Computed properties of Ca3O2Se (I4/mmm)

Ca3O2Se was derived from Ba3O2S (I4/mmm; itself made from BaO by substitution) by replacing S by Se, then replacing Ba by Ca.

The geometry is from PBEsol (GPAW, 800 eV cutoff) under symmetry constraints. Values from the machine-learned potential MACE-MPA-0 follow a separate relaxation.

Computing times, on virtual CPUs of a shared server
Method | k-points | One run
PBEsol (GPAW) | 7×7×7 | 4.5 min on 4 CPUs
MACE-MPA-0 | n/a | under 1 s on 1 CPU
One run is the wall time to compute the 6-atom cell from scratch, at fixed geometry with those k-points, plus any analysis of its bands, orbitals and charges, which differs between methods.

A machine-learned potential finds that this structure, once disturbed, distorts and gains at least 78 meV per atom.

data_Ca3O2Se
_symmetry_space_group_name_H-M 'I4/mmm'
_symmetry_Int_Tables_number 139
_cell_length_a 3.769
_cell_length_b 3.769
_cell_length_c 15.381
_cell_angle_alpha 90
_cell_angle_beta 90
_cell_angle_gamma 90
loop_
_atom_site_label
_atom_site_fract_x
_atom_site_fract_y
_atom_site_fract_z
O1 0 0 0.1738
Se1 0 0 0.5
Ca1 0 0 0.3188
Ca2 0 0 0

At 0 K, PBEsol in the program VASP finds it unstable, with imaginary vibration at the zone centre (down to 119i cm⁻¹).

Band gap (eV): PBEsol gives 2.13
Formation energy (eV/atom): PBEsol gives −2.380, MACE-MPA-0 gives −2.429
Volume per atom (Å³): PBEsol gives 18.21, MACE-MPA-0 gives 18.82
Highest TO phonon at Γ (cm⁻¹): MACE-MPA-0 gives 392

In PBEsol the gap is indirect; the valence edge is mainly Se p; the conduction edge is mainly Ca d.